Relaxed structures from a DFT study of Au on Si's site in Si3N4 (P63/m)

They can include metastable forms and reference structures, such as a clean host or a free molecule. Learned potentials proposed many of the starting structures, and made any amorphous part.

A periodic cell (AuN48Si35, charge +2, atomic moments summing to 0.7 μB), relaxed in r2SCAN:
84
Lattice="3.8028 -6.5866 5.8122 -7.6055 0 5.8122 -3.8028 -6.5866 -5.8122" pbc="T T T"
N -2.762 -8.781 -2.173
N -2.389 -4.546 -2.15
N -6.302 -6.445 -2.109
Si -4.015 -4.002 -2.104
N -1.046 -11.182 -0.868
N -1.51 -6.723 -0.758
Si -3.565 -9.304 -0.74
N -5.126 -8.551 -0.69
N -9.037 -6.771 -0.714
Si -6.24 -5.46 -0.688
Si -1.582 -4.995 -0.706
N -4.822 -4.466 -0.663
N -1.388 -1.976 -0.735
N 0.09 -8.441 0.479
N -2.622 -8.883 0.741
N -7.597 -8.767 0.749
Si -6 -8.107 0.744
Si -8.989 -7.723 0.733
Si -1.425 -7.588 0.694
N -3.808 -2.223 0.71
Si -2.217 -1.558 0.734
N -6.217 -6.39 0.764
N -2.411 -4.581 0.754
Si -4.016 -3.931 0.764
Au -0.409 -10.259 0.866
Si -2.524 -12.14 2.224
Si -5.409 -11.661 2.172
N -3.811 -10.998 2.175
Si -3.573 -9.3 2.205
N -5.128 -8.538 2.179
N -9.036 -6.768 2.182
N -1.435 -6.769 2.188
Si -6.219 -5.434 2.203
Si 1.39 -5.399 2.198
Si -9.179 -5.043 2.231
Si -1.583 -5.026 2.203
N -7.591 -4.379 2.216
N -4.818 -4.425 2.208
N 0.009 -4.376 2.198
Si -7.371 -2.664 2.192
Si 0.219 -2.661 2.182
N -1.373 -1.973 2.197
N -1.021 -11.369 2.403
N -0.021 -8.85 3.53
N -6.203 -11.163 3.624
Si -7.789 -10.501 3.61
N -2.739 -8.816 3.626
Si -5.977 -8.081 3.636
Si 1.586 -8.143 3.611
Si -1.379 -7.757 3.623
Si -9.003 -7.716 3.626
N 1.329 -6.42 3.613
N -2.422 -4.603 3.649
Si -4.012 -3.911 3.645
N -6.579 -2.161 3.642
Si -5.176 -1.146 3.646
N -7.595 -8.76 3.667
N -6.213 -6.37 3.655
N -3.802 -2.204 3.65
Si -2.203 -1.561 3.664
Si -5.392 -11.634 5.069
N -3.796 -10.978 5.088
Si -3.548 -9.271 5.086
N -5.09 -8.5 5.059
N -1.404 -6.814 5.077
Si 1.31 -5.514 5.092
Si -6.209 -5.385 5.082
Si -1.611 -5.085 5.093
N -7.592 -4.364 5.102
N -4.815 -4.383 5.089
N -0.013 -4.415 5.107
Si -7.388 -2.645 5.092
N -2.765 -8.778 6.547
Si -5.841 -7.982 6.501
Si -1.366 -7.752 6.542
N 1.33 -6.434 6.55
N -6.122 -6.301 6.543
N -2.438 -4.624 6.54
Si -4.011 -3.898 6.536
N -6.586 -2.157 6.546
N -6.094 -11.037 6.565
N -5.148 -8.52 7.976
N -1.399 -6.795 7.994
N -4.814 -4.393 7.993

A periodic cell (AuN48Si35, charge -2, atomic moments summing to 0.8 μB), relaxed in r2SCAN:
84
Lattice="3.8028 -6.5866 5.8122 -7.6055 0 5.8122 -3.8028 -6.5866 -5.8122" pbc="T T T"
N -2.802 -8.73 -2.185
N -2.336 -4.529 -2.171
Si -3.993 -4.017 -2.166
N -6.413 -6.487 -2.101
N -1.189 -11.027 -0.971
N -1.499 -6.726 -0.763
Si -3.575 -9.287 -0.734
N -5.175 -8.577 -0.723
N -9.028 -6.793 -0.737
Si -6.218 -5.462 -0.721
Si -1.566 -5.016 -0.728
N -4.781 -4.486 -0.669
N -1.38 -1.964 -0.745
N 0.066 -8.429 0.552
N -7.605 -8.769 0.698
N -2.788 -8.723 0.717
Si -6.009 -8.112 0.729
Si -8.986 -7.713 0.726
Si -1.395 -7.651 0.696
N -6.198 -6.395 0.75
N -2.381 -4.568 0.742
Si -3.993 -3.936 0.74
N -3.81 -2.218 0.721
Si -2.225 -1.527 0.71
Au -0.388 -10.354 1.028
Si -2.506 -12.143 2.226
Si -5.409 -11.647 2.179
N -3.807 -10.99 2.157
Si -3.585 -9.275 2.164
N -5.173 -8.566 2.181
N -8.993 -6.784 2.189
N -1.462 -6.765 2.192
Si -6.199 -5.444 2.193
Si 1.42 -5.405 2.19
Si -9.143 -5.043 2.179
Si -1.567 -5.045 2.192
N -4.783 -4.456 2.183
N -7.536 -4.385 2.23
N 0.021 -4.371 2.193
Si -7.383 -2.674 2.178
Si 0.21 -2.651 2.18
N -1.388 -1.966 2.177
N -0.997 -11.548 2.528
N -6.216 -11.18 3.628
Si -7.833 -10.497 3.63
N -7.604 -8.77 3.603
N -2.762 -8.793 3.608
N -0.03 -8.839 3.636
Si -6.013 -8.113 3.645
Si 1.56 -8.143 3.595
Si -1.376 -7.758 3.614
Si -8.986 -7.728 3.634
N -6.181 -6.381 3.649
N 1.306 -6.436 3.582
N -2.417 -4.602 3.637
Si -4.004 -3.927 3.618
N -6.58 -2.162 3.631
N -3.82 -2.231 3.601
Si -2.236 -1.564 3.648
Si -5.169 -1.149 3.63
N -3.757 -10.981 5.044
Si 1.345 -5.455 5.041
Si -5.374 -11.638 5.09
Si -3.566 -9.277 5.07
N -5.111 -8.516 5.066
N -1.441 -6.808 5.074
Si -6.193 -5.402 5.085
Si -1.607 -5.079 5.089
N -7.572 -4.367 5.109
N -4.804 -4.385 5.059
N -0.042 -4.403 5.094
Si -7.391 -2.648 5.082
N -6.01 -11.161 6.547
N -2.766 -8.782 6.533
Si -5.949 -8.021 6.509
Si -1.377 -7.751 6.53
N 1.311 -6.416 6.514
N -6.068 -6.293 6.534
N -2.441 -4.624 6.532
Si -4.01 -3.898 6.518
N -6.592 -2.146 6.54
N -4.801 -4.379 7.949
N -5.148 -8.531 7.974
N -1.42 -6.794 7.979

A periodic cell (AuN96Si71, charge -1), relaxed in r2SCAN:
168
Lattice="0 13.1731 0 11.4083 6.5866 0 -3.8028 6.5866 -11.6244" pbc="T T T"
N 7.692 17.912 -11.143
N -2.251 8.64 -10.853
N 1.033 10.976 -10.902
N 3.794 10.964 -10.898
Si 5.381 11.65 -10.905
Si -2.113 11.751 -10.945
Si 2.42 12.011 -10.904
N 5.128 13.35 -10.92
N -2.284 13.471 -10.904
N 1.342 15.13 -10.897
Si -0.221 15.871 -10.898
N -2.79 17.612 -10.894
N 0 17.582 -10.901
N 4.87 17.568 -10.898
Si 1.597 18.239 -10.9
Si -1.381 18.633 -10.892
Si 6.211 18.705 -10.948
N 1.414 19.962 -10.892
N 5.197 21.761 -10.895
Si 3.598 22.425 -10.895
Au 7.241 16.064 -10.622
N -1.347 11.233 -9.469
Si 2.194 14.684 -9.452
N 3.791 15.351 -9.456
Si 4.019 17.062 -9.451
N 2.44 17.781 -9.452
N -1.392 6.384 -9.426
Si -1.547 8.119 -9.418
N 0.052 8.78 -9.394
Si 0.222 10.494 -9.447
N 6.216 11.212 -9.435
N 2.378 12.957 -9.447
Si 5.101 14.207 -9.407
Si -2.404 14.359 -9.441
N -1.019 15.391 -9.433
N 6.17 19.573 -9.447
Si 1.403 20.902 -9.434
Si 6.024 21.3 -9.442
N 2.813 21.898 -9.446
N 7.614 21.975 -9.442
Si 7.81 23.697 -9.442
N 6.617 14.866 -9.17
Si -1.377 5.433 -7.985
N -2.358 8.581 -7.95
Si 3.592 9.23 -7.99
N 3.778 10.935 -7.991
N 1.019 10.997 -7.99
Si -2.224 11.628 -8.028
Si 5.361 11.612 -7.97
Si 2.423 12.011 -7.986
N -2.416 13.364 -8.014
N 1.377 15.139 -7.993
Si -0.2 15.858 -7.991
N 7.583 17.496 -8.046
N 0.01 17.57 -7.985
N 4.825 17.557 -8.002
Si 1.604 18.23 -7.992
Si 6.222 18.58 -8.015
N 1.428 19.951 -7.983
N 5.19 21.736 -7.987
N 8.62 24.179 -7.984
N 5.022 13.292 -7.92
Si 7.415 15.724 -7.946
N -1.386 11.194 -6.561
N -1.018 15.336 -6.56
N 6.202 19.534 -6.558
Si 8.99 20.898 -6.554
N -1.398 6.377 -6.53
Si 1.39 7.729 -6.531
Si -1.563 8.102 -6.513
N 2.796 8.736 -6.537
N 0.023 8.778 -6.511
Si 0.207 10.498 -6.544
Si 7.816 10.492 -6.535
N 6.225 11.184 -6.527
N 2.369 12.96 -6.532
Si 5.163 14.295 -6.52
Si 2.211 14.685 -6.538
N 6.594 15.287 -6.481
N 3.803 15.359 -6.537
Si 4.016 17.07 -6.544
N 2.437 17.783 -6.539
Si 6.023 21.263 -6.543
N 7.612 21.946 -6.545
N 0.001 4.382 -5.1
Si 1.593 5.056 -5.086
Si -1.378 5.425 -5.085
N 1.413 6.782 -5.079
N 5.181 8.546 -5.095
Si 3.595 9.252 -5.09
N 1.009 11.001 -5.088
N 3.794 10.969 -5.089
N 8.622 10.996 -5.086
Si 5.387 11.642 -5.075
Si 2.413 12.017 -5.08
N 5.194 13.36 -5.058
N 1.382 15.146 -5.092
N 8.994 15.149 -5.074
Si -0.208 15.835 -5.108
Si 7.399 15.826 -5.062
N 7.603 17.548 -5.099
N 4.824 17.572 -5.096
Si 9.194 18.233 -5.103
Si 6.223 18.592 -5.097
N 9.006 19.954 -5.105
N -1.009 15.327 -3.683
N 2.434 4.62 -3.635
N 6.185 6.374 -3.649
Si 1.382 7.74 -3.632
Si 6.014 8.099 -3.638
N 0.007 8.787 -3.626
N 2.781 8.767 -3.64
N 7.604 8.777 -3.641
Si 0.21 10.504 -3.632
Si 7.814 10.491 -3.635
N 6.226 11.188 -3.63
N 2.388 12.974 -3.633
N 9.992 12.974 -3.643
Si 5.18 14.32 -3.62
Si 2.203 14.702 -3.624
Si 9.825 14.699 -3.629
N 6.59 15.331 -3.616
N 3.803 15.364 -3.636
Si 4.014 17.079 -3.64
N 10.031 17.787 -3.647
Si 8.992 20.908 -3.645
Si -0.245 2.67 -2.191
N -0.009 4.401 -2.229
Si 1.584 5.069 -2.181
Si 6.225 5.428 -2.193
N 1.407 6.804 -2.173
N 5.16 8.548 -2.193
Si 3.593 9.283 -2.195
N 1.018 11.014 -2.181
N 3.809 10.995 -2.185
N 8.608 11.014 -2.194
Si 5.409 11.652 -2.171
Si 2.422 12.036 -2.175
Si 10.017 12.026 -2.192
N 5.222 13.371 -2.17
N 1.373 15.169 -2.179
N 8.991 15.192 -2.195
Si 7.389 15.845 -2.173
N 4.843 17.564 -2.201
N 7.595 17.552 -2.181
Si 9.182 18.229 -2.196
N 8.936 19.928 -2.22
N 10.218 8.757 -0.932
N 2.496 4.664 -0.761
Si 8.939 7.728 -0.763
N 9.892 13.031 -0.776
N 3.824 15.365 -0.754
Si 4.04 3.902 -0.744
N 6.162 6.369 -0.736
Si 1.396 7.784 -0.739
Si 5.974 8.094 -0.729
N 0.005 8.809 -0.729
N 2.784 8.813 -0.743
N 7.546 8.767 -0.718
Si 0.21 10.526 -0.725
Si 7.836 10.461 -0.742
N 6.251 11.201 -0.717
N 2.39 12.985 -0.726
Si 5.189 14.322 -0.722
Si 2.201 14.726 -0.71
Si 9.813 14.744 -0.742
N 6.602 15.327 -0.719
N 10.026 17.796 -0.735

A periodic cell (AuN96Si71, charge +1, atomic moments summing to 1.5 μB), relaxed in r2SCAN:
168
Lattice="0 13.1731 0 11.4083 6.5866 0 -3.8028 6.5866 -11.6244" pbc="T T T"
N 7.681 17.883 -11.164
N -2.3 8.669 -10.861
N 1.027 10.983 -10.902
N 3.794 10.965 -10.897
Si 5.385 11.634 -10.898
Si -2.07 11.77 -10.942
Si 2.422 12.012 -10.902
N 5.145 13.346 -10.901
N -2.314 13.462 -10.906
N 1.349 15.134 -10.901
Si -0.219 15.869 -10.9
N 4.932 17.491 -10.889
N -2.785 17.604 -10.893
N 0.004 17.582 -10.897
Si 1.598 18.243 -10.894
Si -1.382 18.625 -10.893
Si 6.173 18.731 -10.942
N 1.405 19.964 -10.89
N 5.186 21.754 -10.892
Si 3.587 22.428 -10.891
Au 7.213 16.056 -10.704
N -1.359 11.231 -9.471
Si 2.181 14.678 -9.451
N 3.78 15.346 -9.453
N 2.456 17.794 -9.453
N 6.174 19.568 -9.45
N -1.414 6.387 -9.431
Si -1.569 8.108 -9.397
N 0.018 8.781 -9.419
Si 0.221 10.497 -9.448
N 6.22 11.204 -9.432
N 2.384 12.956 -9.447
Si 5.08 14.21 -9.397
Si -2.409 14.362 -9.434
N -1.019 15.382 -9.439
Si 4.015 17.047 -9.428
Si 1.39 20.904 -9.436
Si 6.02 21.31 -9.44
N 2.793 21.911 -9.443
N 7.61 21.971 -9.443
Si 7.815 23.693 -9.441
N 6.581 14.965 -9.185
N 7.586 17.5 -8.088
Si -1.38 5.432 -7.982
Si 3.588 9.234 -7.988
N 3.782 10.941 -7.991
N 1.012 10.995 -7.993
Si -2.219 11.64 -8.021
Si 5.37 11.605 -7.966
Si 2.42 12.007 -7.988
N -2.415 13.367 -8.008
N 1.371 15.139 -7.994
Si -0.204 15.858 -7.993
N 4.83 17.55 -7.994
N 0.011 17.572 -7.987
Si 1.605 18.24 -7.991
Si 6.216 18.582 -8.007
N 1.416 19.959 -7.986
N 5.184 21.728 -7.988
N 8.624 24.174 -7.984
N -2.385 8.573 -7.947
N 5.068 13.303 -7.923
Si 7.406 15.747 -7.912
N -1.392 11.194 -6.561
N -1.019 15.343 -6.556
N 6.205 19.532 -6.558
N -1.401 6.376 -6.528
Si 1.387 7.735 -6.532
Si -1.568 8.1 -6.506
N 2.791 8.742 -6.536
N 0.015 8.78 -6.524
Si 0.204 10.499 -6.541
Si 7.818 10.49 -6.533
N 6.228 11.182 -6.523
N 2.379 12.958 -6.538
Si 5.16 14.298 -6.506
Si 2.208 14.681 -6.544
N 6.585 15.298 -6.472
N 3.799 15.359 -6.536
Si 4.012 17.07 -6.534
N 2.435 17.789 -6.539
Si 8.988 20.905 -6.548
Si 6.021 21.264 -6.54
N 7.609 21.946 -6.543
N 0.003 4.386 -5.075
Si 1.597 5.067 -5.087
Si -1.382 5.426 -5.083
N 1.41 6.788 -5.081
N 5.179 8.542 -5.092
Si 3.596 9.252 -5.09
N 1.01 11.002 -5.09
N 3.798 10.968 -5.085
N 8.626 10.992 -5.082
Si 5.39 11.64 -5.071
Si 2.418 12.014 -5.083
N 5.198 13.36 -5.055
N 1.379 15.146 -5.096
N 8.99 15.146 -5.07
Si -0.207 15.839 -5.108
Si 7.399 15.831 -5.051
N 4.822 17.576 -5.091
N 7.603 17.55 -5.107
Si 9.195 18.233 -5.098
Si 6.223 18.593 -5.094
N 9.011 19.956 -5.099
N -1.013 15.337 -3.671
N 2.433 4.623 -3.635
N 6.193 6.374 -3.644
Si 1.383 7.748 -3.636
Si 6.014 8.098 -3.639
N 0.004 8.786 -3.627
N 2.785 8.767 -3.636
N 7.606 8.775 -3.634
Si 0.212 10.504 -3.635
Si 7.814 10.488 -3.637
N 6.233 11.195 -3.621
N 2.391 12.972 -3.634
N 9.99 12.972 -3.636
Si 5.183 14.32 -3.617
Si 2.216 14.695 -3.643
Si 9.822 14.702 -3.625
N 6.587 15.336 -3.611
N 3.807 15.366 -3.633
Si 4.017 17.08 -3.638
N 10.033 17.787 -3.643
Si 8.986 20.909 -3.646
Si -0.207 2.662 -2.221
N -0.005 4.403 -2.169
Si 1.605 5.087 -2.187
Si 6.226 5.429 -2.191
N 1.4 6.807 -2.176
N 5.169 8.553 -2.19
Si 3.596 9.281 -2.192
N 1.02 11.01 -2.181
N 3.814 10.995 -2.172
N 8.627 10.984 -2.184
Si 5.411 11.657 -2.167
Si 2.423 12.031 -2.178
Si 10.004 12.031 -2.194
N 5.217 13.375 -2.165
N 1.389 15.173 -2.193
N 8.984 15.187 -2.189
Si 7.385 15.849 -2.17
N 4.842 17.565 -2.196
N 7.598 17.558 -2.181
Si 9.19 18.221 -2.192
N 8.955 19.936 -2.208
N 10.308 8.658 -0.91
N 2.492 4.663 -0.759
N 9.898 13.028 -0.769
Si 4.046 3.905 -0.743
N 6.177 6.372 -0.733
Si 8.919 7.692 -0.742
Si 1.393 7.791 -0.746
Si 5.978 8.093 -0.73
N 0.001 8.806 -0.727
N 2.785 8.805 -0.74
N 7.569 8.764 -0.716
Si 0.213 10.525 -0.725
Si 7.827 10.458 -0.745
N 6.267 11.213 -0.707
N 2.376 12.987 -0.722
Si 5.187 14.322 -0.718
Si 2.206 14.714 -0.738
Si 9.808 14.757 -0.739
N 6.59 15.338 -0.717
N 3.808 15.368 -0.736
N 10.029 17.793 -0.731

A periodic cell (AuN96Si71, charge -3), relaxed in r2SCAN:
168
Lattice="0 13.1731 0 11.4083 6.5866 0 -3.8028 6.5866 -11.6244" pbc="T T T"
Au 7.354 15.391 -11.335
N -2.106 8.594 -10.871
N 1.029 10.958 -10.894
N 3.8 10.97 -10.898
Si -2.226 11.675 -10.89
Si 5.381 11.681 -10.901
Si 2.409 11.996 -10.896
N -2.273 13.448 -10.894
N 5.112 13.38 -10.905
N 1.259 15.08 -10.877
Si -0.258 15.884 -10.889
N -2.779 17.615 -10.897
N 0.011 17.584 -10.901
N 4.804 17.613 -10.891
N 7.64 17.757 -10.865
Si 1.636 18.217 -10.928
Si -1.362 18.64 -10.899
Si 6.25 18.599 -10.89
N 1.441 19.955 -10.902
N 5.206 21.763 -10.892
Si 3.617 22.428 -10.896
Si 2.17 14.681 -9.456
N 3.739 15.361 -9.454
Si 4.025 17.07 -9.464
N -1.374 6.371 -9.417
Si -1.523 8.11 -9.417
N 0.08 8.775 -9.363
Si 0.215 10.49 -9.434
N -1.335 11.238 -9.431
N 6.228 11.227 -9.447
N 2.361 12.952 -9.448
Si -2.413 14.35 -9.443
Si 5.147 14.335 -9.415
N -1.053 15.419 -9.418
N 2.422 17.772 -9.443
N 6.14 19.581 -9.423
Si 1.422 20.898 -9.443
Si 6.017 21.285 -9.435
N 2.83 21.904 -9.446
N 7.605 21.974 -9.439
Si 7.814 23.693 -9.449
N 6.462 15.297 -9.254
Si -1.373 5.431 -7.981
N -2.398 8.573 -7.979
Si 3.602 9.25 -7.991
N 1.029 10.993 -7.976
N 3.791 10.959 -7.999
N 8.618 11.013 -7.988
Si -2.22 11.651 -8.007
Si 5.374 11.65 -7.991
Si 2.422 12.015 -7.993
N 5.108 13.338 -7.96
N -2.395 13.39 -7.991
N 1.353 15.129 -7.991
Si 7.381 15.827 -8.013
Si -0.215 15.86 -7.979
N 0.008 17.568 -7.966
N 4.801 17.602 -7.99
N 7.604 17.563 -7.953
Si 1.604 18.23 -7.994
Si 6.222 18.597 -8.004
N 1.44 19.954 -7.983
N 5.194 21.756 -7.974
Si 2.224 14.695 -6.554
N -1.399 6.386 -6.53
Si 1.384 7.737 -6.537
Si -1.592 8.114 -6.535
N 2.792 8.749 -6.541
N 0.008 8.782 -6.512
Si 0.205 10.502 -6.536
Si 7.81 10.506 -6.542
N -1.372 11.219 -6.535
N 6.221 11.198 -6.544
N 2.384 12.968 -6.544
Si 5.202 14.33 -6.548
N 6.612 15.331 -6.496
N -1.018 15.355 -6.532
N 3.813 15.37 -6.549
Si 4.019 17.086 -6.546
N 2.428 17.781 -6.53
N 6.194 19.555 -6.536
Si 8.992 20.918 -6.533
Si 6.021 21.277 -6.532
N 7.609 21.961 -6.529
N 0.001 4.39 -5.089
Si 1.593 5.061 -5.077
Si -1.375 5.436 -5.08
N 1.416 6.791 -5.082
N 5.179 8.555 -5.079
Si 3.594 9.261 -5.092
N 1.013 11.006 -5.084
N 3.791 10.977 -5.109
N 8.616 11.019 -5.1
Si 5.381 11.656 -5.093
Si 2.416 12.022 -5.094
N 5.213 13.376 -5.085
N 1.396 15.151 -5.11
N 8.996 15.161 -5.076
Si -0.194 15.838 -5.078
Si 7.404 15.847 -5.073
N 4.822 17.588 -5.088
N 7.608 17.568 -5.064
Si 9.196 18.255 -5.085
Si 6.226 18.606 -5.086
N 9.01 19.978 -5.077
N 2.764 8.786 -3.65
N 6.198 11.174 -3.658
N -0.969 15.323 -3.651
N 3.817 15.363 -3.662
N 2.432 4.625 -3.627
N 6.196 6.383 -3.632
Si 1.38 7.744 -3.629
Si 6.019 8.111 -3.62
N 0.009 8.794 -3.627
N 7.613 8.8 -3.612
Si 0.212 10.509 -3.629
Si 7.802 10.531 -3.644
N 2.4 12.969 -3.649
N 10.02 12.991 -3.645
Si 5.195 14.32 -3.631
Si 2.214 14.701 -3.646
Si 9.829 14.705 -3.632
N 6.601 15.34 -3.619
Si 4.01 17.079 -3.638
N 10.035 17.795 -3.633
Si 9.017 20.939 -3.609
N -0.01 4.424 -2.204
Si 1.583 5.068 -2.159
Si 6.215 5.42 -2.185
N 1.425 6.809 -2.174
N 5.106 8.513 -2.199
Si 3.568 9.289 -2.196
N 1.021 11.016 -2.183
N 3.815 10.99 -2.204
N 8.542 11.143 -2.241
Si 5.434 11.632 -2.161
Si 2.437 12.03 -2.188
Si 10.011 12.044 -2.178
N 5.25 13.362 -2.186
N 1.399 15.164 -2.211
N 9.002 15.174 -2.185
Si 7.407 15.839 -2.173
N 4.827 17.574 -2.197
N 7.598 17.553 -2.172
Si 9.187 18.231 -2.181
N 8.964 19.931 -2.192
Si -0.254 2.697 -2.091
N 9.699 9.143 -1.122
Si 8.814 7.744 -0.759
Si 7.982 10.358 -0.758
N 3.875 15.364 -0.805
Si 4.016 3.903 -0.734
N 2.461 4.647 -0.729
N 6.127 6.346 -0.727
Si 1.395 7.763 -0.719
Si 5.871 8.063 -0.714
N 7.405 8.722 -0.689
N 0.006 8.802 -0.726
N 2.757 8.832 -0.744
Si 0.214 10.519 -0.723
N 6.271 11.155 -0.736
N 2.426 12.969 -0.748
N 9.956 12.999 -0.734
Si 5.22 14.315 -0.735
Si 2.257 14.712 -0.738
Si 9.825 14.701 -0.724
N 6.629 15.324 -0.72
N 10.031 17.8 -0.725

A periodic cell (AuN96Si71, charge -2, atomic moments summing to 0.8 μB), relaxed in r2SCAN:
168
Lattice="0 13.1731 0 11.4083 6.5866 0 -3.8028 6.5866 -11.6244" pbc="T T T"
Au 7.409 15.644 -11.127
N -2.037 8.645 -10.859
N 1.038 10.963 -10.898
N 3.813 10.974 -10.898
Si -2.175 11.672 -10.899
Si 5.396 11.68 -10.905
Si 2.422 12 -10.9
N -2.314 13.421 -10.9
N 5.167 13.391 -10.916
N 1.296 15.1 -10.895
Si -0.243 15.873 -10.9
N -2.784 17.608 -10.896
N -0.001 17.581 -10.9
N 4.801 17.597 -10.906
N 7.65 17.752 -10.901
Si 1.602 18.234 -10.899
Si -1.376 18.636 -10.894
Si 6.218 18.611 -10.902
N 1.432 19.963 -10.892
N 5.211 21.748 -10.893
Si 3.626 22.43 -10.893
Si 2.17 14.672 -9.458
N 3.736 15.352 -9.466
Si 4.025 17.054 -9.455
N -1.379 6.374 -9.417
Si -1.498 8.114 -9.398
Si 0.234 10.487 -9.432
N -1.326 11.228 -9.438
N 6.232 11.221 -9.446
N 2.374 12.947 -9.449
Si -2.41 14.34 -9.447
Si 5.138 14.324 -9.41
N -1.038 15.392 -9.439
N 2.427 17.77 -9.446
N 6.164 19.565 -9.436
Si 1.439 20.898 -9.428
Si 6.028 21.28 -9.438
N 2.843 21.902 -9.445
N 7.614 21.967 -9.441
Si 7.816 23.687 -9.445
N 0.104 8.775 -9.337
N 6.415 15.32 -9.183
Si -1.374 5.426 -7.98
N -2.391 8.569 -7.971
Si 3.61 9.243 -7.987
N 1.037 10.995 -7.975
N 3.799 10.951 -7.993
Si -2.209 11.643 -8.007
Si 5.382 11.638 -7.986
Si 2.433 12.011 -7.989
N 5.113 13.326 -7.959
N -2.397 13.377 -8.005
N 1.364 15.124 -7.992
Si 7.39 15.82 -7.975
Si -0.205 15.853 -8
N 0.01 17.564 -7.981
N 4.802 17.604 -7.995
N 7.613 17.556 -7.967
Si 1.608 18.221 -7.989
Si 6.229 18.588 -8.001
N 1.449 19.944 -7.978
N 5.2 21.738 -7.981
N 8.623 24.175 -7.986
Si 2.237 14.69 -6.553
N -1.019 15.343 -6.567
N 3.827 15.366 -6.558
N -1.397 6.377 -6.527
Si 1.392 7.731 -6.534
Si -1.583 8.105 -6.526
N 2.798 8.745 -6.538
N 0.016 8.774 -6.507
Si 0.215 10.493 -6.536
Si 7.819 10.496 -6.536
N -1.367 11.203 -6.543
N 6.231 11.192 -6.536
N 2.396 12.963 -6.539
Si 5.21 14.32 -6.545
N 6.622 15.318 -6.473
Si 4.025 17.08 -6.547
N 2.434 17.771 -6.53
N 6.202 19.546 -6.541
Si 8.993 20.906 -6.55
Si 6.027 21.268 -6.535
N 7.614 21.952 -6.535
N 0.005 4.38 -5.098
Si 1.596 5.054 -5.083
Si -1.373 5.424 -5.08
N 1.42 6.781 -5.081
N 5.184 8.55 -5.085
Si 3.599 9.254 -5.089
N 1.023 10.997 -5.084
N 3.801 10.97 -5.097
N 8.621 11.004 -5.085
Si 5.391 11.65 -5.087
Si 2.425 12.017 -5.088
N 5.217 13.369 -5.079
N 1.398 15.146 -5.112
N 9.004 15.147 -5.066
Si -0.194 15.832 -5.127
Si 7.413 15.835 -5.055
N 4.827 17.581 -5.091
N 7.612 17.557 -5.069
Si 9.201 18.238 -5.094
Si 6.231 18.597 -5.09
N 9.009 19.959 -5.101
N -0.983 15.32 -3.712
N 3.811 15.36 -3.655
N 2.436 4.612 -3.633
N 6.195 6.377 -3.64
Si 1.386 7.733 -3.631
Si 6.019 8.101 -3.629
N 0.014 8.781 -3.623
N 2.775 8.768 -3.645
N 7.611 8.784 -3.627
Si 0.216 10.498 -3.634
Si 7.811 10.504 -3.632
N 6.215 11.177 -3.641
N 2.399 12.967 -3.64
N 10.006 12.967 -3.634
Si 5.192 14.319 -3.631
Si 2.212 14.694 -3.644
Si 9.834 14.689 -3.624
N 6.601 15.329 -3.611
Si 4.019 17.077 -3.639
N 10.039 17.784 -3.64
Si 9.008 20.918 -3.642
Si -0.231 2.672 -2.206
N -0.002 4.401 -2.215
Si 1.592 5.06 -2.173
Si 6.23 5.421 -2.191
N 1.423 6.794 -2.175
N 5.135 8.529 -2.195
Si 3.577 9.275 -2.195
N 1.017 11.005 -2.181
N 3.804 10.983 -2.195
N 8.573 11.059 -2.195
Si 5.403 11.642 -2.178
Si 2.423 12.024 -2.183
Si 10.017 12.016 -2.175
N 5.24 13.363 -2.183
N 1.385 15.141 -2.192
N 9.003 15.159 -2.181
Si 7.408 15.828 -2.168
N 7.598 17.537 -2.174
N 4.834 17.58 -2.197
Si 9.182 18.219 -2.193
N 8.915 19.911 -2.23
N 9.979 8.884 -1.117
Si 8.848 7.724 -0.786
N 3.889 15.365 -0.817
Si 4.034 3.903 -0.739
N 2.468 4.637 -0.738
N 6.165 6.358 -0.731
Si 1.391 7.754 -0.728
Si 5.926 8.078 -0.723
N 0.009 8.794 -0.724
N 2.766 8.805 -0.742
N 7.475 8.764 -0.714
Si 0.211 10.513 -0.723
Si 7.825 10.458 -0.735
N 6.224 11.186 -0.727
N 2.41 12.972 -0.74
N 9.957 12.986 -0.737
Si 5.229 14.315 -0.732
Si 2.28 14.719 -0.732
Si 9.829 14.699 -0.726
N 6.637 15.318 -0.712
N 10.033 17.8 -0.735
